Relaxed structures: Ag2SiS3

In Ag2SiS3, every Ag atom was replaced by Cu or Au. Each began in the structure of Ag2SiS3, and the atoms and the lattice relaxed within its symmetry.

Ag2SiS3 (Cmc21), relaxed in PBEsol:
{"group": "Cmc2_1", "cell": {"a": 11.39, "b": 6.878, "c": 6.291}, "sites": [["Ag", "8b", 0.148, 0.1485, 0.4962], ["S", "4a", 0, 0.368, 0.6741], ["S", "8b", 0.1564, 0.1972, 0.1064], ["Si", "4a", 0, 0.3409, 0.0312]]}

Cu2SiS3 (Cmc21), relaxed in PBEsol:
{"group": "Cmc2_1", "cell": {"a": 10.823, "b": 6.297, "c": 6.007}, "sites": [["Cu", "8b", 0.1611, 0.1649, 0.4955], ["S", "4a", 0, 0.3419, 0.6508], ["S", "8b", 0.1637, 0.1742, 0.122], ["Si", "4a", 0, 0.3296, 0.0248]]}

Au2SiS3 (Cmc21), held on the lattice of Ag2SiS3, relaxed in PBEsol:
{"group": "Cmc2_1", "cell": {"a": 11.39, "b": 6.878, "c": 6.291}, "sites": [["Au", "8b", 0.1381, 0.0268, 0.4232], ["S", "4a", 0, 0.3521, 0.7129], ["S", "8b", 0.1624, 0.2374, 0.1449], ["Si", "4a", 0, 0.3702, 0.0616]]}

Au2SiS3 (Cmc21), held on the lattice of Ag2SiS3, relaxed in r2SCAN:
{"group": "Cmc2_1", "cell": {"a": 11.549, "b": 7.05, "c": 6.282}, "sites": [["Au", "8b", 0.1388, 0.0203, 0.4172], ["S", "4a", 0, 0.3622, 0.7185], ["S", "8b", 0.1593, 0.2356, 0.1452], ["Si", "4a", 0, 0.3687, 0.0673]]}
